Computed properties of BaCaTi2O6 (Imm2)

The starting structure is that of BaTiO3 (Amm2), with 1/2 of the Ba replaced by Ca in one ordered arrangement.

Method
We optimised the atoms and lattice with plane-wave PBEsol in VASP, keeping the symmetry. For comparison we relaxed it with the machine-learned potential MACE-MPA-0+D3(BJ).

Computing times, on virtual CPUs of a shared server
Method | k-points | One run
PBEsol (VASP) | 6×6×6 | 5.8 min on 1 CPU
MACE-MPA-0+D3(BJ) | n/a | under 1 s on 1 CPU
One run is the wall time to compute the 10-atom cell from scratch, at fixed geometry with those k-points, plus any analysis of its bands, orbitals and charges, which differs between methods.

A machine-learned potential finds that this structure, once disturbed, distorts and gains at least 11 meV per atom.

Properties
Property | PBEsol | MACE-MPA-0+D3(BJ)
Band gap (eV) | 2.27 | n/a
Formation energy (eV/atom) | −3.207 | −3.311
Volume per atom (Å³) | 12.25 | 12.21
Harmonic-mean electron mass (m_e) | 0.885 | n/a
Highest TO phonon at Γ (cm⁻¹) | 800 | 788

In PBEsol the gap is direct; the valence edge is mainly O p; the conduction edge is mainly Ti d.

Stability
At 0 K, PBEsol finds it unstable, with imaginary vibration at the zone centre (down to 102i cm⁻¹).

Structure
The crystal is orthorhombic (Imm2). Its primitive cell in POSCAR format:
BaCaTi2O6
1.0
2.7796 -3.9011 2.8239
-2.7796 3.9011 2.8239
-2.7796 -3.9011 -2.8239
O Ca Ti Ba
6 1 2 1
Direct
0.0092 0.0191 0.4802
0.0092 0.5289 0.9901
0.503 0.503 0
0.5389 0.0191 0.0099
0.5389 0.5289 0.5198
0.0285 0.5285 0.5
0.9425 0.9425 0
0.2347 0.487 0.7477
0.7394 0.487 0.2523
0.4961 0.9961 0.5

Ca has 5 O at 2.48 Å; Ti has 6 O at 1.86 to 2.12 Å.